Pd2Bi2TeSe (P21)

Pd2Bi2TeSe was built from PdSbSe (P213) by replacing Sb by Bi, then replacing 50% of the Se by Te in an ordered pattern.

How was it computed?
Structure relaxed by r2SCAN in the program VASP. Relaxed separately: PBEsol (VASP) and the machine-learned potential PET-MAD-S 1.6.

Computing times, on virtual CPUs of a shared Intel Xeon server
Method | k-points | One run
r2SCAN (VASP) | 5×5×5 | not given
r2SCAN (GPAW) | 5×5×5 | 5.1 min on 8 CPUs
PBEsol (VASP) | 5×5×5 | not given
SCAN (VASP) | 5×5×5 | not given
PET-MAD-S 1.6 | n/a | under 1 s on 1 CPU
One run is the wall time to compute the 12-atom cell from scratch, at fixed geometry with those k-points, plus any analysis of its bands, orbitals and charges, which differs between methods.

The density of states is a broadened average over interpolated bands, and can be 20% or more from the value at the Fermi level itself.

Where are the atoms?
data_Pd2Bi2TeSe
_symmetry_space_group_name_H-M 'P21'
_symmetry_Int_Tables_number 4
_cell_length_a 6.617
_cell_length_b 6.623
_cell_length_c 6.623
_cell_angle_alpha 90
_cell_angle_beta 90.31
_cell_angle_gamma 90
loop_
_atom_site_label
_atom_site_fract_x
_atom_site_fract_y
_atom_site_fract_z
Te1 0.1231 0.6263 0.3741
Se1 0.6204 0.3697 0.1301
Pd1 0.9916 0.2559 0.2533
Pd2 0.4938 0.7413 0.2395
Bi1 0.3775 0.124 0.3728
Bi2 0.1356 0.3827 0.8846

What is known of its stability?
At 0 K, PET-MAD-S 1.6 finds no imaginary vibration at the zone centre. Its r2SCAN energy of mixing from PdBiSe and PdBiTe in the P213 structure is +11 meV/atom.

What does the calculation predict?
Method | Formation energy (eV/atom) | Volume per atom (Å³) | Bulk modulus (GPa) | Density of states within 0.4 eV of E_F (states/eV per atom)
r2SCAN | −0.368 | 24.19 | n/a | 0.40
PBEsol | −0.367 | 23.33 | n/a | 0.42
PET-MAD-S 1.6 | −0.382 | 24.26 | 75 | n/a

It has no band gap in r2SCAN.